Relaxed structures: TaPt6Pb

The Pb and Ta atoms of TaPt6Pb were arranged in different patterns on the sites that they share. All patterns used one cell of 24 atoms with 6 of these sites, and the atoms and the lattice relaxed.

TaPt6Pb (Cmmm), P4/mmm order, relaxed in r2SCAN:
{"group": "Cmmm", "cell": {"a": 5.683, "b": 5.684, "c": 8.173}, "sites": [["Pb", "2d", 0, 0, 0.5], ["Pt", "2b", 0, 0.5, 0], ["Pt", "2c", 0, 0.5, 0.5], ["Pt", "8m", 0.25, 0.25, 0.2298], ["Ta", "2a", 0, 0, 0]]}

TaPt6Pb (Cmmm), P4/mmm order, relaxed in PBEsol:
{"group": "Cmmm", "cell": {"a": 5.653, "b": 5.653, "c": 8.116}, "sites": [["Pb", "2d", 0, 0, 0.5], ["Pt", "2b", 0, 0.5, 0], ["Pt", "2c", 0, 0.5, 0.5], ["Pt", "8m", 0.25, 0.25, 0.2312], ["Ta", "2a", 0, 0, 0]]}

TaPt6Pb (Cmmm), Cmmm order, relaxed in PBEsol:
{"group": "Cmmm", "cell": {"a": 5.685, "b": 16.915, "c": 8.069}, "sites": [["Pb", "2a", 0, 0, 0], ["Pb", "4j", 0, 0.3287, 0.5], ["Pt", "2b", 0, 0.5, 0], ["Pt", "2c", 0, 0.5, 0.5], ["Pt", "4i", 0, 0.1679, 0], ["Pt", "4j", 0, 0.1601, 0.5], ["Pt", "8m", 0.25, 0.25, 0.2308], ["Pt", "16r", 0.2475, 0.4167, 0.2508], ["Ta", "2d", 0, 0, 0.5], ["Ta", "4i", 0, 0.3318, 0]]}

TaPt6Pb (Amm2), relaxed in PBEsol:
{"group": "Amm2", "cell": {"a": 7.964, "b": 5.678, "c": 17.194}, "sites": [["Pb", "2a", 0, 0, 0.0032], ["Pb", "2b", 0.5, 0, 0.3349], ["Pb", "2b", 0.5, 0, 0.9954], ["Pt", "2a", 0, 0, 0.1741], ["Pt", "2a", 0, 0, 0.5042], ["Pt", "2a", 0, 0, 0.827], ["Pt", "2b", 0.5, 0, 0.1671], ["Pt", "2b", 0.5, 0, 0.5048], ["Pt", "2b", 0.5, 0, 0.8241], ["Pt", "8f", 0.2372, 0.2438, 0.4125], ["Pt", "8f", 0.2431, 0.2439, 0.7475], ["Pt", "8f", 0.2509, 0.239, 0.5898], ["Ta", "2a", 0, 0, 0.3336], ["Ta", "2a", 0, 0, 0.6677], ["Ta", "2b", 0.5, 0, 0.6648]]}
